Crystal record: W5CP4 (R-3m)

This crystal was built from W5CN4 (R-3m; itself made from Ti5CN4 by substitution) by replacing N by P.

Method
Structure relaxed by PBE in the program VASP. Relaxed separately: the machine-learned potential PET-OMat-S.

Computing times, on virtual CPUs of a shared server
Method | k-points | One run
PBE (VASP) | 9×9×9 | 2.9 min on 6 CPUs
r2SCAN (VASP) | 9×9×9 | 7.7 min on 16 CPUs
PET-OMat-S | n/a | under 1 s on 1 CPU
One run is the wall time to compute the 10-atom cell from scratch, at fixed geometry with those k-points, plus any analysis of its bands, orbitals and charges, which differs between methods.

The cell's proportions changed by 56% as it relaxed. A machine-learned potential finds that this structure, once disturbed, distorts and gains at least 145 meV per atom. The density of states is a broadened average over interpolated bands, and can be 20% or more from the value at the Fermi level itself. The formation energy's elemental references include diamond-cubic C and orthorhombic P.

Structure
The crystal is trigonal (R-3m). Its primitive cell in extended XYZ format, in Å:
10
Lattice="-3.0398 0 0 1.5199 -2.6326 0 1.5199 0.8775 17.3497" pbc="T T T"
C 1.52 -0.878 8.675
P 0 0 5.534
P 0 -1.755 1.84
P 0 0 15.51
P 0 -1.755 11.815
W 1.52 -0.878 13.68
W 0 0 0
W -1.52 -0.878 3.67
W 0 0 9.859
W 0 -1.755 7.491

Properties
Property | PBE | PET-OMat-S
Formation energy (eV/atom) | 0.089 | 0.076
Volume per atom (Å³) | 13.88 | 13.87
Density of states at E_F (states/eV per atom) | 0.68 | n/a

It has no band gap in PBE, and the states at the Fermi level are mainly W d.

Stability
At 0 K, PET-OMat-S finds almost no stiffness against one strain. In PBE it is unstable against its elements.